Relaxed structures: VPtGe

In VPtGe, every V atom was replaced by Zr, Nb, Mo or Ta. Each began in the structure of VPtGe, and the atoms and the lattice relaxed within its symmetry.

VPtGe (P21/m), relaxed in PBEsol (our DFT code):
{"group": "P2_1/m", "cell": {"a": 4.007, "b": 3.374, "c": 6.425, "beta": 100.39}, "sites": [["Ge", "2e", 0.3305, 0.25, 0.8066], ["Pt", "2e", 0.1763, 0.25, 0.1706], ["V", "2e", 0.2478, 0.75, 0.4969]]}

VPtGe (P21/m), relaxed in BEEF-vdW (VASP):
{"group": "P2_1/m", "cell": {"a": 4.064, "b": 3.428, "c": 6.526, "beta": 100.06}, "sites": [["Ge", "2e", 0.3268, 0.25, 0.8041], ["Pt", "2e", 0.1787, 0.25, 0.1711], ["V", "2e", 0.248, 0.75, 0.4963]]}

VPtGe (P21/m), relaxed in vdW-DF-cx (SIESTA):
{"group": "P2_1/m", "cell": {"a": 4.035, "b": 3.407, "c": 6.463, "beta": 100.4}, "sites": [["Ge", "2e", 0.3297, 0.25, 0.8062], ["Pt", "2e", 0.1751, 0.25, 0.1726], ["V", "2e", 0.2474, 0.75, 0.4963]]}

ZrPtGe (P21/m), relaxed in BEEF-vdW (VASP):
{"group": "P2_1/m", "cell": {"a": 4.35, "b": 3.909, "c": 6.575, "beta": 102.28}, "sites": [["Ge", "2e", 0.356, 0.25, 0.8266], ["Pt", "2e", 0.1797, 0.25, 0.165], ["Zr", "2e", 0.2455, 0.75, 0.4891]]}

NbPtGe (P21/m), relaxed in PBEsol (our DFT code):
{"group": "P2_1/m", "cell": {"a": 4.188, "b": 3.508, "c": 6.594, "beta": 100.92}, "sites": [["Ge", "2e", 0.3421, 0.25, 0.821], ["Nb", "2e", 0.2473, 0.75, 0.4967], ["Pt", "2e", 0.1748, 0.25, 0.1625]]}

NbPtGe (P21/m), relaxed in BEEF-vdW (VASP):
{"group": "P2_1/m", "cell": {"a": 4.264, "b": 3.55, "c": 6.701, "beta": 100.52}, "sites": [["Ge", "2e", 0.3363, 0.25, 0.819], ["Nb", "2e", 0.2475, 0.75, 0.4965], ["Pt", "2e", 0.1767, 0.25, 0.1643]]}

NbPtGe (P21/m), relaxed in r2SCAN (our DFT code):
{"group": "P2_1/m", "cell": {"a": 4.204, "b": 3.552, "c": 6.617, "beta": 100.72}, "sites": [["Ge", "2e", 0.3422, 0.25, 0.8194], ["Nb", "2e", 0.2465, 0.75, 0.4949], ["Pt", "2e", 0.18, 0.25, 0.1602]]}

NbPtGe (P21/m), relaxed in HSE06 (our DFT code):
{"group": "P2_1/m", "cell": {"a": 4.218, "b": 3.498, "c": 6.614, "beta": 100.79}, "sites": [["Ge", "2e", 0.3434, 0.25, 0.8201], ["Nb", "2e", 0.247, 0.75, 0.4945], ["Pt", "2e", 0.1774, 0.25, 0.159]]}

MoPtGe (P21/m), relaxed in BEEF-vdW (VASP):
{"group": "P2_1/m", "cell": {"a": 4.211, "b": 3.46, "c": 6.667, "beta": 99.84}, "sites": [["Ge", "2e", 0.3261, 0.25, 0.8201], ["Mo", "2e", 0.2476, 0.75, 0.5079], ["Pt", "2e", 0.1798, 0.25, 0.1752]]}

MoPtGe (P21/m), relaxed in r2SCAN (our DFT code):
{"group": "P2_1/m", "cell": {"a": 4.137, "b": 3.486, "c": 6.53, "beta": 100.48}, "sites": [["Ge", "2e", 0.334, 0.25, 0.8153], ["Mo", "2e", 0.2447, 0.75, 0.5045], ["Pt", "2e", 0.1822, 0.25, 0.1654]]}

MoPtGe (P21/m), relaxed in HSE06 (our DFT code):
{"group": "P2_1/m", "cell": {"a": 4.13, "b": 3.454, "c": 6.525, "beta": 101.11}, "sites": [["Ge", "2e", 0.3388, 0.25, 0.8145], ["Mo", "2e", 0.2426, 0.75, 0.5031], ["Pt", "2e", 0.1825, 0.25, 0.161]]}

TaPtGe (P21/m), relaxed in PBEsol (our DFT code):
{"group": "P2_1/m", "cell": {"a": 4.238, "b": 3.496, "c": 6.568, "beta": 100.9}, "sites": [["Ge", "2e", 0.3394, 0.25, 0.8203], ["Pt", "2e", 0.1738, 0.25, 0.1631], ["Ta", "2e", 0.2474, 0.75, 0.4952]]}

TaPtGe (P21/m), relaxed in BEEF-vdW (VASP):
{"group": "P2_1/m", "cell": {"a": 4.325, "b": 3.53, "c": 6.682, "beta": 100.34}, "sites": [["Ge", "2e", 0.332, 0.25, 0.8185], ["Pt", "2e", 0.175, 0.25, 0.1661], ["Ta", "2e", 0.2478, 0.75, 0.4954]]}

TaPtGe (P21/m), relaxed in vdW-DF-cx (SIESTA):
{"group": "P2_1/m", "cell": {"a": 4.285, "b": 3.488, "c": 6.642, "beta": 100.68}, "sites": [["Ge", "2e", 0.3347, 0.25, 0.8215], ["Pt", "2e", 0.1712, 0.25, 0.168], ["Ta", "2e", 0.248, 0.75, 0.4962]]}

TaPtGe (P21/m), held on the lattice of VPtGe, relaxed in PBEsol (our DFT code):
{"group": "P2_1/m", "cell": {"a": 4.007, "b": 3.374, "c": 6.425, "beta": 100.39}, "sites": [["Ge", "2e", 0.3471, 0.25, 0.8225], ["Pt", "2e", 0.1654, 0.25, 0.1625], ["Ta", "2e", 0.2484, 0.75, 0.4985]]}

TaPtGe (P21/m), held on the lattice of VPtGe, relaxed in BEEF-vdW (VASP):
{"group": "P2_1/m", "cell": {"a": 4.065, "b": 3.428, "c": 6.527, "beta": 100.05}, "sites": [["Ge", "2e", 0.3438, 0.25, 0.8209], ["Pt", "2e", 0.1669, 0.25, 0.1632], ["Ta", "2e", 0.2485, 0.75, 0.498]]}

TaPtGe (P21/m), held on the lattice of VPtGe, relaxed in r2SCAN (our DFT code):
{"group": "P2_1/m", "cell": {"a": 4.002, "b": 3.421, "c": 6.445, "beta": 100.01}, "sites": [["Ge", "2e", 0.345, 0.25, 0.8205], ["Pt", "2e", 0.1688, 0.25, 0.1613], ["Ta", "2e", 0.248, 0.75, 0.4972]]}

TaPtGe (P21/m), held on the lattice of VPtGe, relaxed in HSE06 (our DFT code):
{"group": "P2_1/m", "cell": {"a": 3.997, "b": 3.378, "c": 6.452, "beta": 100.06}, "sites": [["Ge", "2e", 0.3468, 0.25, 0.8218], ["Pt", "2e", 0.167, 0.25, 0.1606], ["Ta", "2e", 0.248, 0.75, 0.4967]]}
